ScNbNi2 (Pm)

The starting structure is that of NiTi (P2_1/m), with Ti replaced by equal parts of Sc and Nb in one ordered arrangement.

PBE: plane-wave DFT (VASP), gave the structure
MACE-MPA-0: machine-learned potential, relaxed for itself
r2SCAN: meta-GGA DFT (VASP), at the PBE geometry

Computing times, on virtual CPUs of a shared server
Method | k-points | One run
PBE (VASP) | 12×9×7 | 2.9 min on 1 CPU
r2SCAN (VASP) | 12×9×7 | 9.9 min on 2 CPUs
MACE-MPA-0 | n/a | under 1 s on 1 CPU
One run is the wall time to compute the 4-atom cell from scratch, at fixed geometry with those k-points, plus any analysis of its bands, orbitals and charges, which differs between methods.

The relaxed crystal lies within 0.1 Å of the higher symmetry Amm2. In a test of crystals so near a higher symmetry, about one in twenty had stopped over 1 meV per atom short of its minimum. The density of states is a broadened average over interpolated bands, and can be 20% or more from the value at the Fermi level itself. The properties listed below are for a state with no moment on Ni. The Fermi velocity is from interpolated bands, which at times puts it 10 to 20% too low.

Monoclinic, Pm (No. 6), with a = 3.053 Å, b = 4.141 Å, c = 5.085 Å, β = 107.0°
Sc 1b (0.142, 1/2, 0.789)
Ni 1b (0.416, 1/2, 0.328), 1a (0.579, 0, 0.661)
Nb 1a (0.862, 0, 0.222)

At 0 K, MACE-MPA-0 finds it unstable, with imaginary vibration in a supercell of 64 atoms (down to 72i cm⁻¹).

Property | Method and value
Formation energy (eV/atom) | PBE gives −0.297, MACE-MPA-0 gives −0.296
Volume per atom (Å³) | PBE gives 15.37, MACE-MPA-0 gives 15.41
Bulk modulus (GPa) | MACE-MPA-0 gives 133
Density of states at E_F (states/eV per atom) | PBE gives 0.80, r2SCAN gives 0.66
Mean Fermi velocity (10⁵ m/s) | PBE gives 1.9, r2SCAN gives 2.1

It has no band gap in PBE, and the states at the Fermi level are mainly Ni d and Nb d.